Computed properties of Zn3SiSe2F6 (P-3m1)

Zn3SiSe2F6 was derived from Hg3SiS2F6 (P-3m1) by replacing Hg by Zn, then replacing S by Se.

How was it computed?
HSE06+D3: hybrid DFT (VASP), gave the structure
r2SCAN+D3(BJ): meta-GGA DFT (VASP), relaxed for itself
SevenNet-l3i5+D3(BJ): machine-learned potential, relaxed for itself

Computing times, on virtual CPUs of a shared AMD EPYC server
Method | k-points | One run
HSE06+D3 (VASP) | 3×3×4 | 9.8 min on 16 CPUs
r2SCAN+D3(BJ) (VASP) | 4×4×6 | 5.2 min on 2 CPUs
SCAN (VASP) | 4×4×6 | 8 min on 2 CPUs
SCAN+rVV10 (VASP) | 4×4×6 | 3 min on 12 CPUs
CAM-B3LYP (VASP) | 2×2×3 | 3.8 min on 4 CPUs
HSE06+BSE (VASP) | 4×4×6 | 14 min on 16 CPUs
SevenNet-l3i5+D3(BJ) | n/a | under 1 s on 1 CPU
One run is the wall time to compute the 12-atom cell from scratch, at fixed geometry with those k-points, plus any analysis of its bands, orbitals and charges, which differs between methods. Semilocal runs correct the energies, forces and stresses of HSE06+D3 (VASP) for a coarse k-mesh, and a single run's time leaves them out. The time of a method with +BSE in its name includes its semilocal bands and screening, but not the run whose gap it borrows.

A machine-learned potential finds that this structure, once disturbed, distorts and gains at least 189 meV per atom. HSE06+D3 (VASP): In tests on layered crystals, this functional mostly had a layer's own lattice within 1%, but put the layers 2 to 3% too far apart. The HSE06+D3 k-mesh is coarse, which can put its gap about 0.05 eV off.

Where are the atoms?
data_Zn3SiSe2F6
_symmetry_space_group_name_H-M 'P-3m1'
_symmetry_Int_Tables_number 164
_cell_length_a 7.246
_cell_length_b 7.246
_cell_length_c 4.483
_cell_angle_alpha 90
_cell_angle_beta 90
_cell_angle_gamma 120
loop_
_atom_site_label
_atom_site_fract_x
_atom_site_fract_y
_atom_site_fract_z
F1 0.222 0.111 0.2837
Si1 0 0 0.5
Se1 0.6667 0.3333 0.2154
Zn1 0 0.5 0

What is known of its stability?
At 0 K, SevenNet-l3i5+D3(BJ) finds it unstable against strain.

What does the calculation predict?
Property | Method and value
Band gap (eV) | HSE06+D3 gives 4.15, r2SCAN+D3(BJ) gives 3.34
Formation energy (eV/atom) | r2SCAN+D3(BJ) gives −2.075, SevenNet-l3i5+D3(BJ) gives −1.874
Volume per atom (Å³) | HSE06+D3 gives 16.99, r2SCAN+D3(BJ) gives 16.17, SevenNet-l3i5+D3(BJ) gives 17.35
Harmonic-mean electron mass (m_e) | r2SCAN+D3(BJ) gives 0.384

In HSE06+D3 the gap is indirect; the valence edge is mainly Se p. CAM-B3LYP typically makes a semiconductor's gap 2.5 eV too wide. The hybrid CAM-B3LYP in the program VASP disagrees on the band gap, giving 6.88 eV. Excitons were added by the Bethe-Salpeter equation (HSE06+BSE, in VASP), on PBEsol bands moved rigidly to the gap of HSE06+D3. The equation's k-mesh and limited bands can put its refractive index 5% off, or 10% near the absorption edge. HSE06's gap is often 1 to 3 eV too narrow in a wide-gap crystal, and about 1 eV in a thin film, which puts the excitons too low by as much, and an index up to 15% too high. In HSE06+BSE, the mean refractive index at 589 nm is 2.09.